NaLiNb2O4 (P-3m1)

The starting structure is that of LiNbO2 (P6_3/mmc), with 1/2 of the Li replaced by Na in one ordered arrangement.

The geometry is from PBE (VASP, 520 eV cutoff) under symmetry constraints. Single-point runs followed with G0W0@PBE (VASP) and r2SCAN (Quantum ESPRESSO). Values from the machine-learned potential PET-MAD-S 1.6 follow a separate relaxation.

Computing times, on virtual CPUs of a shared server
Method | k-points | One run
PBE (VASP) | 10×10×2 | not given
r2SCAN (Quantum ESPRESSO) | 10×10×2 | 5.3 min on 2 CPUs
HSE06 (VASP) | 6×6×1 | not given
G0W0@PBE (VASP) | 5×5×1 | not given
PET-MAD-S 1.6 | n/a | under 1 s on 1 CPU
One run is the wall time to compute the 8-atom cell from scratch, at fixed geometry with those k-points, plus any analysis of its bands, orbitals and charges, which differs between methods.

The G0W0@PBE k-mesh misses a band edge, which was reached by a step of 0.22 eV along the PBE bands. In PBE, the conduction edge lies off the points of symmetry and was only roughly located, which at times puts the electron mass 10% or more off.

The crystal is trigonal, P-3m1 (No. 164), with a = 2.948 Å, c = 11.092 Å. Its sites are Li 1b (0, 0, 1/2); O 2d (1/3, 2/3, 0.1451), 2d (1/3, 2/3, 0.3827); Na 1a (0, 0, 0); Nb 2d (2/3, 1/3, 0.2636). Na has 6 O at 2.34 Å; Li has 6 O at 2.14 Å; Nb has 6 O at 2.15 Å.

Band gap (eV): PBE gives 1.53, G0W0@PBE gives 2.22, r2SCAN gives 1.76
Formation energy (eV/atom): PBE gives −2.338
Volume per atom (Å³): PBE gives 10.44, PET-MAD-S 1.6 gives 10.25
Mean static permittivity: PBE gives 13.5
Bulk modulus (GPa): PBE gives 152, PET-MAD-S 1.6 gives 136
Harmonic-mean electron mass (m_e): PBE gives 1.463
Harmonic-mean hole mass (m_e): PBE gives 0.68
Long-wavelength refractive index: PBE gives 2.89
Shear modulus (GPa): PBE gives 98, PET-MAD-S 1.6 gives 94
Debye temperature from elasticity (K): PBE gives 635, PET-MAD-S 1.6 gives 617

In PBE the gap is indirect; the valence edge is mainly Nb d and O p; the conduction edge is mainly Nb d and O p. In Quantum ESPRESSO, PBE gives a harmonic-mean electron mass of 1.227 m_e.

At 0 K, PBE finds no imaginary vibration at the zone centre.